Orthorhombic Na2InMnF8 from first principles

The starting structure is that of Na3TiF8 (Cmcm), with Ti replaced by Mn, and the Na on one of its sites replaced by In.

Method
VASP relaxed the atoms and the lattice in PBE+U, with PBE PAW potentials (F, Na_pv, Mn_pv, In_d), a 520 eV cutoff, Gaussian smearing of 0.05 eV, U = 3.9 eV on Mn d and 4×4×4 k-points along the computed cell's own vectors. r2SCAN was run once at that geometry, with no U, from the same starting spins. The spins are collinear and spin–orbit coupling is left out, so no moment has an orbital part. An atom's moment is the part within a sphere round it, so the atoms' moments needn't add up to the cell's. In a test, such moments on V to Ni lay typically 0.2 to 0.4 μB from measured ordered moments. In a test, a search of spin orders like the one below ended with antiparallel spins for three in four known antiferromagnets, and with parallel ones for seven in eight ferromagnets.

Computing times, on virtual CPUs of a shared server
Method | k-points | Work | Runs | Total CPU time
PBE+U (VASP) | 4×4×4 | 1 cell of 24 atoms, relaxed | 3 | 2.4 h
r2SCAN (VASP) | 4×4×4 | 1 cell of 24 atoms, fixed geometry | 1 | 2 h
A total includes any relaxation, mostly from another method's geometry, and further runs for band edges, spin states, other properties or references, whose cells and meshes can differ.

The PBE+U formation energy is against the pure elements, each relaxed by the same method but with no U on Mn. It includes the fitted corrections of Wang et al. (2021) that the Materials Project uses: −0.462 eV for each F and −1.668 eV for each Mn. In a test on known compounds, such values lay typically 0.05 eV per atom from measured enthalpies, and over 0.18 in one case of ten. It doesn't show whether the crystal is stable against other compounds.

Results
Property | Method and value
Net spin moment of the 24-atom cell | PBE+U gives 8.00 μB, r2SCAN gives 8.01 μB
Formation energy | PBE+U gives −2.884 eV/atom
Volume | PBE+U gives 14.21 Å³ per atom

In PBE+U the state given has parallel spins, and a gap at the computed k-points. Its spins started with sizes of 5 μB on Mn. The crystal was first relaxed from a start with parallel spins, and one other pattern of signs was then tried at that geometry. The first state is the one given. The other had antiparallel spins that cancel, and lay within 1 meV per atom of Mn of it, above or below. So small a difference leaves the true order open. The relaxation kept the symmetry of the atoms and their starting spins. Any distortions of under 0.02 Å were then averaged out.

Structure
The crystal is orthorhombic, Cmcm (No. 63), with a = 7.190 Å, b = 14.200 Å, c = 6.682 Å. These and the sites are of the conventional cell, and the computed one has 24 atoms.

Element | Site | Position | Spin moment in PBE+U (μB) | Spin moment in r2SCAN (μB)
F | 8g | 0.1832, 0.4484, 1/4 | 0.00 | 0.01
F | 8g | 0.2025, 0.2652, 1/4 | 0.00 | 0.00
F | 8f | 0, 0.6669, 0.0627 | 0.04 | 0.05
F | 8f | 0, 0.1229, 0.0006 | 0.00 | 0.00
Na | 8g | 0.2299, 0.0991, 1/4 | 0.00 | 0.00
Mn | 4c | 0, 0.3573, 1/4 | 3.83 | 3.74
In | 4c | 0, 0.2066, 3/4 | 0.01 | 0.01